Relaxed structures: TiSi

In TiSi, every Ti atom was replaced by V, Zr or Ta. Each began in the structure of TiSi, and the atoms and the lattice relaxed within its symmetry.

VSi (Pnma), unstable to distortion according to a learned potential, relaxed in r2SCAN (VASP):
{"group": "Pnma", "cell": {"a": 6.006, "b": 3.647, "c": 4.742}, "sites": [["Si", "4c", 0.0449, 0.25, 0.6495], ["V", "4c", 0.178, 0.25, 0.1356]]}

VSi (Pnma), unstable to distortion according to a learned potential, relaxed in PBEsol (VASP):
{"group": "Pnma", "cell": {"a": 5.933, "b": 3.667, "c": 4.726}, "sites": [["Si", "4c", 0.0453, 0.25, 0.6506], ["V", "4c", 0.1771, 0.25, 0.1369]]}

ZrSi (Pnma), held on the lattice of TiSi, relaxed in r2SCAN (VASP):
{"group": "Pnma", "cell": {"a": 6.512, "b": 3.634, "c": 4.991}, "sites": [["Si", "4c", 0.0421, 0.25, 0.6362], ["Zr", "4c", 0.1748, 0.25, 0.1257]]}
